Trigonal Be3Hg5S6Se2 from first principles

This crystal was modelled from Cd3Zn5S6Se2 (P3m1; itself made from ZnS by substitution) by replacing Zn by Hg, then replacing Cd by Be.

r2SCAN: meta-GGA DFT (our DFT code), gave the structure
HSE06: hybrid DFT (VASP), at the r2SCAN geometry
PBEsol: plane-wave DFT (our DFT code), relaxed for itself

Computing times, on virtual CPUs of a shared AMD EPYC server
Method | k-points | One run
r2SCAN (our DFT code) | 7×7×1 | 72 s on 1 CPU
PBEsol (our DFT code) | 7×7×1 | 51 s on 1 CPU
r2SCAN+rVV10+SOC (our DFT code) | 7×7×1 | 52 s on 4 CPUs
HISS (our DFT code) | 7×7×1 | 89 s on 4 CPUs
HSE06 (VASP) | 8×8×1 | not given
One run is the wall time to compute the 16-atom cell from scratch, at fixed geometry with those k-points, plus any analysis of its bands, orbitals and charges, which differs between methods. HSE06 (VASP) takes its exact exchange from every second k-point along each axis.

An atom moved by 1.0 Å as the cell relaxed, so its bonds may not be those that it was built with. Spin-orbit coupling is left out of the properties listed below, though the crystal holds Hg. The formation energy's elemental references include the S8 molecule.

The crystal is trigonal (P3m1). Its primitive cell in extended XYZ format, in Å:
16
Lattice="3.8963 0 0 -1.9481 3.3743 0 0 0 26.8719" pbc="T T T"
S 0 0 16.133
S 1.948 1.125 25.379
S 1.948 1.125 9.771
S 0 2.25 21.729
S 0 2.25 13.459
S 0 0 2.167
Hg 0 2.25 3.352
Hg 0 0 26.566
Hg 1.948 1.125 22.911
Hg 1.948 1.125 7.311
Hg 0 2.25 10.967
Se 0 2.25 5.935
Se 1.948 1.125 18.953
Be 0 2.25 19.672
Be 0 0 14.071
Be 1.948 1.125 16.763

Property | r2SCAN | HSE06 | PBEsol
Band gap (eV) | 0.00 | 0.33 | 0.00
Formation energy (eV/atom) | −0.437 | n/a | −0.373
Volume per atom (Å³) | 22.08 | n/a | 21.57
Highest TO phonon at Γ (cm⁻¹) | 637 | n/a | 623

It has no band gap in r2SCAN. The hybrid HISS in our DFT code disagrees on the band gap, giving 0.73 eV.

At 0 K, r2SCAN finds a vibration that is very soft or unstable, though PBEsol finds no imaginary vibration at the zone centre.